Relaxed structures from a DFT study of La on Ga's site in GaAs (F-43m)

They can include metastable forms and reference structures, such as a clean host or a free molecule. Learned potentials proposed many of the starting structures, and made any amorphous part.

A periodic cell (As27Ga26La), relaxed in r2SCAN:
54
Lattice="-8.502 0 8.502 0 8.502 8.502 -8.502 8.502 0" pbc="T T T"
La -8.007 7.843 0.594
Ga -2.924 0.079 2.877
As -4.274 4.297 4.214
As -7.134 7.141 4.181
As -9.928 9.966 4.222
Ga -2.854 2.877 5.634
Ga -5.708 5.711 5.612
Ga -8.529 8.541 5.645
Ga -11.334 5.677 5.667
As -7.11 4.283 7.045
As -4.28 7.117 7.043
As -12.775 9.958 7.049
As -9.928 12.791 7.05
As -9.928 7.116 7.069
As -7.097 9.942 7.067
Ga -2.952 5.614 8.429
Ga -5.655 2.913 8.455
Ga -8.509 5.698 8.482
Ga -11.356 8.547 8.462
Ga -5.683 8.521 8.489
Ga -8.527 11.362 8.47
As -9.958 4.302 9.888
As -7.088 7.102 9.904
As -12.826 7.154 9.863
As -9.928 9.939 9.895
As -4.285 9.967 9.896
As -12.773 12.733 9.893
As -7.135 12.825 9.871
As -15.469 10.217 10.047
As -10.32 15.311 10.184
Ga -8.537 2.952 11.35
Ga -11.388 5.734 11.285
Ga -5.654 5.695 11.31
Ga -8.505 8.524 11.311
Ga -11.337 11.347 11.325
Ga -5.707 11.4 11.303
Ga -14.117 8.656 11.386
Ga -8.611 14.066 11.453
As -9.952 7.126 12.717
As -7.107 9.958 12.727
As -15.576 12.763 12.718
As -12.671 9.939 12.83
As -12.748 15.618 12.757
As -9.925 12.639 12.873
Ga -8.536 5.635 14.038
Ga -5.638 8.549 14.083
Ga -14.171 11.357 14.158
Ga -11.231 8.558 14.273
Ga -8.532 11.212 14.295
As -15.416 15.402 15.256
As -12.658 12.672 15.582
As -9.718 9.726 15.819
Ga -14.093 14.112 16.881
Ga -11.234 11.243 16.978

A periodic cell (As27Ga26La, charge +2), relaxed in r2SCAN:
54
Lattice="-8.502 0 8.502 0 8.502 8.502 -8.502 8.502 0" pbc="T T T"
Ga -5.722 3.043 2.8
Ga -2.962 0.454 2.947
Ga -8.591 5.644 3.076
As -4.256 4.365 4.249
As -7.111 7.145 4.285
As -9.883 10.072 4.366
Ga -5.461 0.295 5.461
Ga -2.805 3.051 5.715
Ga -11.272 5.601 5.726
Ga -5.703 5.702 5.689
Ga -8.526 8.531 5.711
Ga -8.484 2.72 5.772
As -7.095 4.239 7.083
As -9.909 7.084 7.095
As -4.3 7.149 7.093
As -12.652 10.016 7.082
As -7.116 9.989 7.097
As -9.863 12.988 7.17
Ga -13.988 5.68 8.427
Ga -5.777 2.727 8.473
Ga -11.249 2.778 8.483
Ga -8.51 5.643 8.496
Ga -11.298 8.526 8.485
Ga -5.731 8.531 8.505
Ga -8.519 11.409 8.507
Ga -3.089 5.653 8.58
La -8.558 15.854 8.555
As -15.73 9.773 9.793
As -9.923 4.252 9.914
As -12.725 7.144 9.905
As -7.105 7.083 9.897
As -9.91 9.97 9.904
As -4.38 10.069 9.867
As -12.871 12.6 9.918
As -7.173 12.976 9.859
As -10.577 15.373 10.572
Ga -8.492 2.784 11.242
Ga -5.733 5.606 11.26
Ga -11.316 5.712 11.31
Ga -8.49 8.528 11.288
Ga -14.213 8.559 11.296
Ga -11.36 11.309 11.352
As -9.914 7.15 12.717
As -7.085 10.01 12.651
As -15.58 12.659 12.673
As -12.657 15.44 12.651
As -12.766 9.89 12.755
As -9.924 12.596 12.865
Ga -8.431 5.69 13.976
Ga -11.308 8.564 14.204
Ga -14.164 11.322 14.151
As -15.072 15.459 15.068
As -12.683 12.653 15.572
As -9.799 9.762 15.731

A periodic cell (As27Ga26La, charge -2), relaxed in r2SCAN:
54
Lattice="-8.502 0 8.502 0 8.502 8.502 -8.502 8.502 0" pbc="T T T"
La -7.872 8.631 0.852
Ga -0.101 2.905 2.994
Ga -5.527 8.562 3.11
As -4.247 4.287 4.2
As -7.119 7.043 4.211
As -9.979 9.826 4.173
Ga -2.781 2.836 5.563
Ga -8.524 8.478 5.629
Ga -8.54 2.854 5.716
Ga -5.669 5.674 5.657
As -12.66 9.919 6.913
As -7.102 9.916 7.034
As -9.923 12.793 7.01
As -7.058 4.258 7.066
As -9.932 7.053 7.064
As -4.227 7.088 7.07
Ga -6.076 2.251 8.205
Ga -11.336 8.537 8.42
Ga -8.531 11.356 8.433
Ga -11.302 2.839 8.483
Ga -8.49 5.649 8.474
Ga -5.685 8.487 8.462
Ga -11.479 13.987 8.484
As -12.953 12.51 9.711
As -10.128 15.455 9.837
As -9.937 4.294 9.949
As -7.091 7.077 9.906
As -12.792 7.185 9.899
As -9.928 9.94 9.879
As -4.286 9.941 9.879
As -7.119 12.803 9.852
As -14.98 10.633 10.775
Ga -2.924 8.409 11.247
Ga -14.178 14.031 11.225
Ga -11.347 5.769 11.328
Ga -8.495 8.543 11.317
Ga -11.402 11.385 11.257
Ga -5.705 11.381 11.293
Ga -8.636 14.147 11.283
As -7.091 9.962 12.747
As -9.946 12.711 12.739
As -12.806 15.509 12.652
As -9.902 7.158 12.784
As -15.638 12.844 12.831
As -12.563 9.944 12.927
Ga -5.606 8.478 14.065
Ga -14.167 11.365 14.147
Ga -11.361 14.168 14.12
Ga -8.457 5.777 14.223
Ga -11.16 8.573 14.364
As -15.531 15.696 15.523
As -12.739 12.764 15.6
As -9.731 9.925 15.804
Ga -14.176 14.226 16.918

A periodic cell (As27Ga26La, charge -1, atomic moments summing to 0.5 μB), relaxed in r2SCAN:
54
Lattice="-8.502 0 8.502 0 8.502 8.502 -8.502 8.502 0" pbc="T T T"
La -7.712 8.393 0.781
Ga -0.12 2.781 2.855
As -4.292 4.28 4.212
As -7.128 7.124 4.2
As -10.037 9.879 4.226
Ga -2.88 2.835 5.626
Ga -5.681 5.713 5.639
Ga -8.561 8.511 5.637
As -12.78 9.877 6.973
As -7.127 9.927 7.048
As -9.969 12.782 7.033
As -7.081 4.268 7.054
As -9.944 7.069 7.059
As -4.245 7.126 7.066
Ga -5.634 2.793 8.389
Ga -11.365 8.508 8.446
Ga -8.559 11.357 8.445
Ga -8.521 5.652 8.485
Ga -2.869 5.66 8.477
Ga -5.7 8.513 8.473
As -12.751 12.74 9.829
As -9.954 4.268 9.922
As -12.804 7.119 9.872
As -7.11 7.082 9.893
As -9.954 9.926 9.878
As -4.293 9.948 9.883
As -7.147 12.802 9.857
As -10.091 15.551 9.955
As -14.951 10.589 10.552
Ga -5.727 5.58 11.277
Ga -11.367 5.71 11.323
Ga -8.531 8.512 11.306
Ga -2.961 8.463 11.318
Ga -11.344 11.366 11.314
Ga -5.724 11.38 11.283
Ga -8.619 14.154 11.33
Ga -13.953 8.555 11.55
As -7.123 9.947 12.715
As -15.682 12.732 12.743
As -12.816 15.521 12.691
As -9.94 7.125 12.758
As -9.915 12.714 12.787
As -12.583 9.959 12.923
Ga -5.688 8.462 14.046
Ga -8.529 5.654 14.124
Ga -11.367 14.161 14.139
Ga -8.532 11.29 14.238
Ga -14.197 11.365 14.156
Ga -11.159 8.567 14.347
As -15.554 15.542 15.405
As -12.722 12.711 15.587
As -9.685 9.846 15.828
Ga -14.178 14.151 16.883
Ga -11.275 11.29 16.975

A periodic cell (As27Ga26La, charge +1, atomic moments summing to 0.6 μB), relaxed in r2SCAN:
54
Lattice="-8.502 0 8.502 0 8.502 8.502 -8.502 8.502 0" pbc="T T T"
Ga -5.682 2.943 2.819
Ga -2.916 0.221 2.935
Ga -8.554 5.585 3.012
As -4.261 4.335 4.242
As -7.119 7.138 4.238
As -9.9 10.028 4.296
Ga -5.56 0.215 5.583
Ga -2.819 2.975 5.68
Ga -11.315 5.675 5.688
Ga -5.704 5.71 5.66
Ga -8.528 8.542 5.677
Ga -8.509 2.752 5.77
As -7.101 4.275 7.077
As -9.918 7.114 7.087
As -4.292 7.138 7.073
As -12.705 10.029 7.1
As -7.097 9.964 7.079
As -9.883 12.893 7.118
Ga -13.998 5.594 8.449
Ga -11.236 2.758 8.493
Ga -5.721 2.848 8.504
Ga -8.506 5.687 8.496
Ga -2.999 5.65 8.498
Ga -11.325 8.544 8.478
Ga -5.698 8.538 8.506
Ga -8.515 11.374 8.486
La -8.333 16.05 8.694
As -15.659 9.937 9.848
As -9.925 4.278 9.903
As -12.76 7.137 9.887
As -7.094 7.112 9.908
As -9.92 9.966 9.907
As -4.297 9.994 9.899
As -12.829 12.71 9.934
As -7.128 12.864 9.876
As -10.424 15.279 10.399
Ga -8.497 2.854 11.286
Ga -11.339 5.712 11.304
Ga -5.676 5.71 11.322
Ga -8.492 8.54 11.306
Ga -14.199 8.589 11.304
Ga -11.355 11.346 11.337
As -9.925 7.14 12.713
As -7.098 9.992 12.709
As -15.565 12.715 12.677
As -12.753 9.923 12.753
As -12.736 15.616 12.765
As -9.937 12.643 12.867
Ga -8.496 5.655 14.006
Ga -11.307 8.562 14.199
Ga -14.167 11.348 14.151
As -15.125 15.302 15.102
As -12.644 12.65 15.569
As -9.788 9.763 15.724

A periodic cell (As27Ga26La, charge +2), relaxed in HSE06:
54
Lattice="-8.502 0 8.502 0 8.502 8.502 -8.502 8.502 0" pbc="T T T"
Ga -5.728 3.056 2.796
Ga -2.959 0.469 2.943
Ga -8.586 5.646 3.075
As -4.257 4.366 4.249
As -7.101 7.15 4.278
As -9.879 10.08 4.373
Ga -5.462 0.313 5.459
Ga -2.801 3.061 5.721
Ga -11.271 5.598 5.724
Ga -5.704 5.702 5.691
Ga -8.521 8.527 5.71
Ga -8.487 2.711 5.779
As -7.092 4.235 7.084
As -9.909 7.082 7.095
As -4.292 7.153 7.087
As -12.645 10.024 7.086
As -7.114 9.986 7.097
As -9.856 12.994 7.177
Ga -13.992 5.682 8.43
Ga -5.786 2.714 8.478
Ga -11.242 2.769 8.479
Ga -8.508 5.64 8.497
Ga -11.301 8.522 8.488
Ga -5.727 8.529 8.503
Ga -8.52 11.407 8.506
Ga -3.087 5.653 8.576
La -8.561 15.845 8.559
As -15.743 9.751 9.781
As -9.924 4.248 9.915
As -12.734 7.147 9.912
As -7.104 7.083 9.899
As -9.912 9.967 9.903
As -4.388 10.08 9.863
As -12.869 12.596 9.912
As -7.183 12.982 9.851
As -10.592 15.371 10.586
Ga -8.488 2.771 11.233
Ga -5.732 5.601 11.258
Ga -11.316 5.713 11.309
Ga -8.495 8.523 11.291
Ga -14.217 8.57 11.291
Ga -11.359 11.305 11.351
As -7.091 10.018 12.642
As -12.653 15.444 12.646
As -9.92 7.152 12.726
As -15.587 12.657 12.673
As -12.765 9.886 12.756
As -9.919 12.596 12.863
Ga -8.434 5.689 13.981
Ga -11.301 8.572 14.211
Ga -14.165 11.32 14.151
As -15.061 15.465 15.057
As -12.685 12.654 15.577
As -9.788 9.746 15.741

A periodic cell (As27Ga26La, charge +1, net moment 1 μB), relaxed in HSE06:
54
Lattice="-8.502 0 8.502 0 8.502 8.502 -8.502 8.502 0" pbc="T T T"
Ga -5.687 2.949 2.815
Ga -2.927 0.219 2.93
Ga -8.544 5.593 3.005
As -4.259 4.332 4.241
As -7.109 7.144 4.237
As -9.9 10.022 4.293
Ga -5.565 0.216 5.572
Ga -2.821 2.964 5.679
Ga -11.318 5.675 5.687
Ga -5.702 5.709 5.661
Ga -8.523 8.54 5.677
Ga -8.517 2.754 5.77
As -7.1 4.272 7.075
As -9.916 7.11 7.087
As -4.284 7.141 7.067
As -12.707 10.022 7.102
As -7.096 9.963 7.081
As -9.884 12.882 7.116
Ga -11.236 2.759 8.487
Ga -5.721 2.842 8.504
Ga -14.003 5.6 8.459
Ga -2.989 5.65 8.492
Ga -8.506 5.683 8.498
Ga -11.326 8.54 8.482
Ga -5.694 8.534 8.504
Ga -8.515 11.373 8.489
La -8.346 16.08 8.676
As -9.927 4.273 9.905
As -12.764 7.144 9.897
As -7.093 7.109 9.909
As -15.651 9.928 9.851
As -9.921 9.962 9.909
As -4.303 10.004 9.894
As -12.82 12.712 9.929
As -7.132 12.867 9.871
As -10.419 15.284 10.396
Ga -8.495 2.843 11.281
Ga -11.339 5.712 11.304
Ga -5.68 5.699 11.321
Ga -8.497 8.534 11.31
Ga -14.193 8.596 11.311
Ga -11.352 11.343 11.339
As -9.933 7.142 12.722
As -7.106 10.001 12.704
As -15.575 12.715 12.685
As -12.742 9.917 12.764
As -12.742 15.61 12.759
As -9.934 12.653 12.858
Ga -8.503 5.655 14.016
Ga -11.294 8.57 14.212
Ga -14.167 11.345 14.152
As -15.122 15.304 15.103
As -12.651 12.656 15.572
As -9.782 9.768 15.731

A periodic cell (As27Ga26La), relaxed in HSE06:
54
Lattice="-8.502 0 8.502 0 8.502 8.502 -8.502 8.502 0" pbc="T T T"
La -7.97 7.818 0.604
Ga -2.925 0.073 2.873
As -4.281 4.299 4.213
As -7.136 7.144 4.18
As -9.937 9.97 4.221
Ga -2.864 2.873 5.633
Ga -5.707 5.717 5.612
Ga -8.534 8.545 5.642
Ga -11.336 5.676 5.667
As -7.109 4.292 7.044
As -4.282 7.119 7.049
As -9.937 12.787 7.045
As -9.928 7.115 7.069
As -7.098 9.944 7.065
As -12.78 9.959 7.051
Ga -2.944 5.621 8.433
Ga -5.651 2.923 8.454
Ga -8.511 5.695 8.485
Ga -11.359 8.546 8.462
Ga -5.686 8.52 8.488
Ga -8.533 11.36 8.466
As -9.957 4.303 9.893
As -7.089 7.101 9.905
As -12.828 7.152 9.864
As -9.931 9.939 9.897
As -4.286 9.963 9.892
As -12.767 12.743 9.899
As -7.137 12.827 9.867
As -15.464 10.218 10.046
As -10.308 15.332 10.165
Ga -11.392 5.73 11.289
Ga -5.663 5.687 11.314
Ga -8.508 8.52 11.312
Ga -11.341 11.348 11.326
Ga -5.707 11.399 11.299
Ga -8.539 2.946 11.352
Ga -14.112 8.654 11.392
Ga -8.617 14.074 11.443
As -9.952 7.124 12.717
As -7.11 9.96 12.722
As -15.581 12.761 12.728
As -12.666 9.939 12.839
As -12.751 15.606 12.752
As -9.93 12.644 12.867
Ga -8.545 5.634 14.045
Ga -5.634 8.555 14.076
Ga -14.172 11.356 14.158
Ga -11.225 8.552 14.28
Ga -8.527 11.22 14.291
As -15.407 15.399 15.247
As -12.656 12.667 15.58
As -9.703 9.726 15.825
Ga -14.09 14.106 16.88
Ga -11.23 11.24 16.983

A periodic cell (As27Ga26La, charge -2), relaxed in HSE06:
54
Lattice="-8.502 0 8.502 0 8.502 8.502 -8.502 8.502 0" pbc="T T T"
La -7.87 8.651 0.865
Ga -8.599 11.403 3.004
Ga -5.529 8.566 3.111
As -4.246 4.285 4.202
As -7.12 7.046 4.201
As -9.977 9.822 4.184
Ga -2.777 2.84 5.565
Ga -5.668 5.679 5.648
Ga -8.515 8.479 5.632
Ga -8.534 2.859 5.71
As -12.654 9.923 6.919
As -7.101 9.914 7.045
As -9.915 12.789 7.015
As -7.052 4.267 7.067
As -9.925 7.06 7.071
As -4.231 7.093 7.069
Ga -6.08 2.251 8.193
Ga -11.339 8.534 8.431
Ga -8.529 11.353 8.442
Ga -11.306 2.837 8.485
Ga -8.487 5.651 8.482
Ga -5.685 8.487 8.47
Ga -11.481 13.985 8.476
As -12.969 12.507 9.679
As -10.134 15.453 9.836
As -7.091 7.081 9.914
As -12.812 7.189 9.897
As -9.927 9.936 9.885
As -4.287 9.94 9.886
As -7.116 12.8 9.857
As -9.935 4.29 9.951
As -14.965 10.648 10.769
Ga -11.419 11.388 11.237
Ga -14.175 14.02 11.213
Ga -11.36 5.765 11.318
Ga -2.925 8.41 11.258
Ga -8.496 8.539 11.324
Ga -5.703 11.38 11.299
Ga -8.634 14.144 11.283
As -12.81 15.495 12.648
As -9.961 12.704 12.732
As -9.905 7.142 12.775
As -7.086 9.959 12.751
As -15.634 12.847 12.829
As -12.56 9.958 12.924
Ga -5.597 8.479 14.069
Ga -14.177 11.358 14.147
Ga -11.354 14.174 14.122
Ga -8.455 5.779 14.23
Ga -11.161 8.566 14.353
As -15.526 15.709 15.533
As -12.736 12.757 15.585
As -9.727 9.925 15.797
Ga -14.176 14.215 16.915

A periodic cell (As27Ga26La, charge -1, net moment 1 μB), relaxed in HSE06:
54
Lattice="-8.502 0 8.502 0 8.502 8.502 -8.502 8.502 0" pbc="T T T"
La -7.723 8.435 0.771
Ga -0.121 2.778 2.851
As -4.286 4.279 4.218
As -7.125 7.125 4.189
As -10.028 9.876 4.228
Ga -2.878 2.827 5.629
Ga -0.031 5.649 5.623
Ga -5.684 5.712 5.631
Ga -8.552 8.51 5.635
As -12.78 9.874 6.982
As -9.965 12.773 7.039
As -7.079 4.274 7.056
As -9.938 7.075 7.065
As -4.253 7.122 7.066
As -7.124 9.926 7.051
Ga -5.636 2.791 8.388
Ga -8.515 5.657 8.49
Ga -2.869 5.657 8.473
Ga -11.367 8.508 8.454
Ga -5.7 8.511 8.476
Ga -8.552 11.353 8.452
As -12.759 12.738 9.823
As -9.952 4.274 9.922
As -12.815 7.12 9.876
As -7.105 7.084 9.9
As -9.951 9.925 9.881
As -4.297 9.945 9.891
As -7.145 12.806 9.86
As -10.086 15.557 9.946
As -14.939 10.6 10.562
Ga -5.73 5.573 11.274
Ga -11.374 5.709 11.319
Ga -8.528 8.511 11.306
Ga -2.956 8.462 11.322
Ga -11.355 11.361 11.303
Ga -5.719 11.385 11.288
Ga -8.618 14.155 11.328
Ga -13.957 8.558 11.545
As -9.94 7.12 12.75
As -7.114 9.944 12.711
As -15.688 12.73 12.734
As -12.819 15.513 12.688
As -9.926 12.709 12.786
As -12.578 9.964 12.927
Ga -5.684 8.461 14.05
Ga -14.207 11.36 14.145
Ga -11.363 14.169 14.142
Ga -8.524 11.29 14.231
Ga -11.16 8.556 14.345
As -15.562 15.547 15.412
As -12.722 12.706 15.576
As -9.683 9.847 15.828
Ga -14.18 14.151 16.884
Ga -11.281 11.289 16.982

A periodic cell (As27Ga26La, charge +2), relaxed in DD-RSH-CAM:
54
Lattice="-8.502 0 8.502 0 8.502 8.502 -8.502 8.502 0" pbc="T T T"
Ga -5.734 3.066 2.791
Ga -2.965 0.477 2.948
Ga -8.588 5.646 3.081
As -4.257 4.365 4.249
As -7.1 7.153 4.277
As -9.877 10.085 4.379
Ga -5.451 0.322 5.449
Ga -2.795 3.072 5.727
Ga -11.272 5.601 5.723
Ga -5.703 5.704 5.69
Ga -8.521 8.527 5.711
Ga -8.484 2.701 5.786
As -7.091 4.236 7.082
As -9.909 7.081 7.096
As -4.292 7.156 7.085
As -12.639 10.029 7.088
As -7.115 9.989 7.098
As -9.853 13.007 7.182
Ga -13.988 5.682 8.43
Ga -5.792 2.705 8.476
Ga -11.236 2.762 8.48
Ga -8.508 5.638 8.497
Ga -11.299 8.522 8.488
Ga -5.729 8.528 8.502
Ga -8.52 11.411 8.506
Ga -3.093 5.654 8.579
La -8.56 15.815 8.558
As -15.761 9.735 9.763
As -7.188 12.996 9.847
As -9.926 4.248 9.917
As -7.104 7.082 9.898
As -12.734 7.151 9.913
As -9.911 9.97 9.903
As -4.395 10.085 9.86
As -12.875 12.589 9.913
As -10.596 15.372 10.59
Ga -8.489 2.763 11.227
Ga -5.731 5.603 11.26
Ga -11.317 5.714 11.31
Ga -8.496 8.523 11.289
Ga -14.223 8.573 11.285
Ga -11.36 11.305 11.352
As -7.093 10.023 12.637
As -12.654 15.45 12.646
As -9.922 7.156 12.727
As -15.587 12.652 12.669
As -12.765 9.882 12.756
As -9.92 12.588 12.87
Ga -8.433 5.69 13.976
Ga -11.295 8.575 14.217
Ga -14.164 11.319 14.151
As -15.052 15.466 15.048
As -12.681 12.648 15.577
As -9.77 9.729 15.76

A periodic cell (As27Ga26La, charge +1, net moment 1 μB), relaxed in DD-RSH-CAM:
54
Lattice="-8.502 0 8.502 0 8.502 8.502 -8.502 8.502 0" pbc="T T T"
Ga -5.692 2.957 2.81
Ga -2.925 0.23 2.929
Ga -8.546 5.589 3.011
As -4.259 4.333 4.241
As -7.11 7.148 4.232
As -9.897 10.028 4.297
Ga -5.565 0.227 5.574
Ga -2.817 2.972 5.684
Ga -11.32 5.678 5.685
Ga -5.703 5.712 5.657
Ga -8.523 8.539 5.677
Ga -8.517 2.744 5.78
As -7.101 4.274 7.072
As -9.916 7.11 7.087
As -4.286 7.144 7.063
As -12.703 10.028 7.105
As -7.096 9.964 7.08
As -9.879 12.892 7.121
Ga -11.227 2.75 8.487
Ga -5.726 2.839 8.503
Ga -13.996 5.596 8.458
Ga -8.505 5.682 8.498
Ga -2.993 5.652 8.49
Ga -11.325 8.539 8.482
Ga -5.696 8.534 8.504
Ga -8.515 11.373 8.489
La -8.34 16.045 8.683
As -15.667 9.916 9.834
As -9.93 4.275 9.905
As -12.769 7.148 9.896
As -7.093 7.108 9.909
As -9.921 9.963 9.909
As -4.307 10.009 9.891
As -12.824 12.71 9.929
As -7.136 12.877 9.867
As -10.43 15.276 10.407
Ga -8.496 2.84 11.276
Ga -11.343 5.714 11.302
Ga -5.677 5.703 11.324
Ga -8.497 8.534 11.309
Ga -14.198 8.602 11.306
Ga -11.353 11.344 11.339
As -9.937 7.146 12.721
As -7.109 10.006 12.699
As -15.574 12.714 12.681
As -12.741 9.915 12.765
As -12.74 15.618 12.76
As -9.937 12.646 12.867
Ga -8.505 5.658 14.012
Ga -11.288 8.574 14.218
Ga -14.167 11.346 14.151
As -15.112 15.297 15.093
As -12.643 12.649 15.569
As -9.762 9.745 15.751

A periodic cell (As27Ga26La), relaxed in DD-RSH-CAM:
54
Lattice="-8.502 0 8.502 0 8.502 8.502 -8.502 8.502 0" pbc="T T T"
La -7.895 7.787 0.641
Ga -2.931 0.076 2.864
As -4.286 4.303 4.213
As -7.145 7.156 4.166
As -9.947 9.97 4.22
Ga -2.867 2.875 5.633
Ga -5.716 5.728 5.6
Ga -8.542 8.548 5.641
As -7.112 4.303 7.039
As -4.286 7.125 7.04
As -12.782 9.964 7.048
As -9.945 12.794 7.046
As -9.934 7.115 7.069
As -7.103 9.943 7.065
Ga -5.655 2.928 8.444
Ga -2.953 5.626 8.434
Ga -8.514 5.697 8.488
Ga -11.363 8.546 8.46
Ga -5.689 8.517 8.486
Ga -8.541 11.359 8.46
As -9.964 4.308 9.892
As -7.091 7.1 9.909
As -12.841 7.157 9.857
As -9.935 9.94 9.897
As -4.297 9.97 9.888
As -12.773 12.742 9.907
As -7.148 12.842 9.854
As -15.465 10.22 10.044
As -10.296 15.355 10.14
Ga -8.553 2.941 11.349
Ga -11.404 5.734 11.286
Ga -5.665 5.686 11.32
Ga -8.513 8.516 11.312
Ga -11.343 11.351 11.329
Ga -5.717 11.414 11.289
Ga -14.101 8.668 11.403
Ga -8.632 14.073 11.445
As -9.961 7.126 12.716
As -7.115 9.967 12.709
As -15.581 12.752 12.725
As -12.752 15.607 12.752
As -12.648 9.943 12.858
As -9.931 12.633 12.88
Ga -8.556 5.628 14.039
Ga -5.638 8.568 14.071
Ga -14.174 11.355 14.161
Ga -11.34 14.177 14.165
Ga -11.2 8.557 14.305
Ga -8.519 11.205 14.306
As -15.404 15.394 15.235
As -12.635 12.646 15.578
As -9.648 9.688 15.871
Ga -14.077 14.091 16.867
Ga -11.208 11.215 16.988

A periodic cell (As27Ga26La, charge -2), relaxed in DD-RSH-CAM:
54
Lattice="-8.502 0 8.502 0 8.502 8.502 -8.502 8.502 0" pbc="T T T"
La -7.87 8.625 0.896
Ga -0.1 2.904 3.002
Ga -5.521 8.565 3.116
As -4.246 4.287 4.199
As -7.125 7.045 4.188
As -9.978 9.814 4.178
Ga -2.774 2.842 5.559
Ga -5.669 5.684 5.644
Ga -8.514 8.475 5.63
Ga -8.537 2.854 5.721
As -12.654 9.926 6.921
As -7.101 9.914 7.042
As -9.911 12.789 7.012
As -7.047 4.269 7.069
As -9.927 7.058 7.072
As -4.23 7.098 7.064
Ga -6.08 2.254 8.198
Ga -11.338 8.535 8.433
Ga -8.527 11.353 8.443
Ga -11.299 2.829 8.481
Ga -8.485 5.651 8.484
Ga -5.686 8.487 8.47
Ga -11.486 13.98 8.465
As -12.976 12.498 9.662
As -10.137 15.455 9.814
As -9.941 4.292 9.948
As -7.09 7.08 9.917
As -12.822 7.193 9.89
As -9.927 9.938 9.887
As -4.288 9.943 9.885
As -7.118 12.805 9.857
As -14.954 10.659 10.774
Ga -11.425 11.392 11.231
Ga -14.172 14.013 11.206
Ga -11.365 5.772 11.314
Ga -2.926 8.405 11.251
Ga -8.495 8.54 11.327
Ga -5.706 11.381 11.299
Ga -8.645 14.146 11.275
As -12.816 15.493 12.645
As -9.96 12.698 12.732
As -9.909 7.145 12.775
As -7.087 9.962 12.756
As -15.636 12.854 12.829
As -12.546 9.96 12.931
Ga -5.601 8.478 14.073
Ga -14.177 11.358 14.141
Ga -11.355 14.173 14.12
Ga -8.456 5.788 14.235
Ga -11.144 8.571 14.369
As -15.541 15.725 15.549
As -12.735 12.753 15.584
As -9.694 9.907 15.831
Ga -14.182 14.215 16.909

A periodic cell (As27Ga26La, charge -1, net moment 1 μB), relaxed in DD-RSH-CAM:
54
Lattice="-8.502 0 8.502 0 8.502 8.502 -8.502 8.502 0" pbc="T T T"
La -7.71 8.417 0.785
Ga -0.125 2.78 2.848
As -4.288 4.281 4.216
As -7.132 7.129 4.176
As -10.029 9.872 4.227
Ga -2.879 2.829 5.628
Ga -5.689 5.718 5.625
Ga -0.039 5.654 5.623
Ga -8.551 8.507 5.635
As -7.081 4.277 7.05
As -12.78 9.87 6.981
As -7.123 9.927 7.05
As -9.964 12.771 7.039
As -9.938 7.073 7.066
As -4.254 7.127 7.059
Ga -5.64 2.793 8.383
Ga -8.515 5.656 8.491
Ga -2.869 5.661 8.465
Ga -11.367 8.505 8.456
Ga -5.7 8.511 8.476
Ga -8.55 11.353 8.454
As -12.757 12.739 9.817
As -9.958 4.276 9.92
As -12.828 7.123 9.87
As -7.104 7.083 9.9
As -9.952 9.926 9.881
As -4.297 9.95 9.888
As -7.146 12.813 9.858
As -10.081 15.565 9.934
As -14.93 10.609 10.571
Ga -5.733 5.565 11.271
Ga -11.381 5.715 11.315
Ga -8.528 8.511 11.305
Ga -2.958 8.462 11.318
Ga -11.357 11.362 11.303
Ga -5.722 11.388 11.285
Ga -8.627 14.153 11.325
Ga -13.947 8.559 11.555
As -9.947 7.125 12.748
As -7.118 9.949 12.711
As -15.694 12.731 12.736
As -12.823 15.509 12.684
As -9.925 12.703 12.791
As -12.564 9.967 12.94
Ga -5.688 8.461 14.048
Ga -14.207 11.361 14.142
Ga -11.364 14.168 14.142
Ga -8.53 11.28 14.243
Ga -11.142 8.561 14.363
As -15.574 15.556 15.416
As -12.717 12.699 15.576
As -9.647 9.823 15.864
Ga -14.183 14.149 16.875
Ga -11.269 11.279 16.976
